Computed properties of MnNi5Fe2 (I4/mmm)

MnNi5Fe2 was derived from MnNi5Cu2 (I4/mmm) by replacing Cu by Fe.

Method
The geometry is from PBEsol (VASP, 500 eV cutoff) under symmetry constraints. Single-point runs followed with r2SCAN (VASP) and BEEF-vdW (VASP). Values from the machine-learned potential PET-OMat-S follow a separate relaxation.

Computing times, on virtual CPUs of a shared Intel Xeon server
Method | k-points | One run
PBEsol (VASP) | 11×11×11 | not given
BEEF-vdW (VASP) | 11×11×11 | not given
r2SCAN (VASP) | 11×11×11 | not given
PET-OMat-S | n/a | under 1 s on 1 CPU
PBEsol+DMFT (w2dynamics) | 12×12×12 | 11 min on 16 CPUs
One run is the wall time to compute the 8-atom cell from scratch, at fixed geometry with those k-points, plus any analysis of its bands, orbitals and charges, which differs between methods. DMFT's k-points and times are for primitive cells, which can have fewer atoms, and one run covers its bands and all the iterations of its loop.

The formation energy's elemental references include antiferromagnetic fcc Mn. BEEF-vdW is a GGA with nonlocal correlation for dispersion forces, fitted with surface chemistry in mind. The density of states is a broadened average over interpolated bands, and can be 20% or more from the value at the Fermi level itself. Bulk MnNi5Fe2 was computed with parallel spins. At its relaxed geometry under PBEsol, one antiparallel start ends about 55 meV per magnetic atom higher, and no other order was tried.

Structure
Tetragonal, I4/mmm (No. 139), with a = 3.508 Å, c = 14.072 Å
Mn 2a (0, 0, 0)
Ni 2b (0, 0, 1/2), 8g (0, 1/2, 0.1262)
Fe 4e (0, 0, 0.2492)

Stability
At 0 K, PET-OMat-S finds no imaginary vibration in a supercell of 32 atoms.

Properties
Property | Method and value
Formation energy (eV/atom) | PBEsol gives −0.059, PET-OMat-S gives −0.084
Spin moment per atom (μB) | PBEsol gives 1.41, r2SCAN gives 1.55, BEEF-vdW gives 1.44
Volume per atom (Å³) | PBEsol gives 10.83, PET-OMat-S gives 11.24
Bulk modulus (GPa) | PET-OMat-S gives 169
Density of states at E_F (states/eV per atom) | PBEsol gives 0.84, r2SCAN gives 0.51, BEEF-vdW gives 0.70

It has no band gap in PBEsol, and the states at the Fermi level are mainly Ni d and Fe d. Dynamical mean-field theory (PBEsol+DMFT in w2dynamics; U = 6.6 eV and J = 0.82 eV on Fe d; U = 6 eV and J = 0.76 eV on Mn d; U = 8.5 eV and J = 0.93 eV on Ni d) describes the paramagnet at 600 K. Such results depend on U and J. The paramagnet is a bad metal, in which d electrons of Mn and Fe scatter too strongly to form quasiparticles, so it has no mass enhancement. It has unscreened d moments of up to 3.4 μB.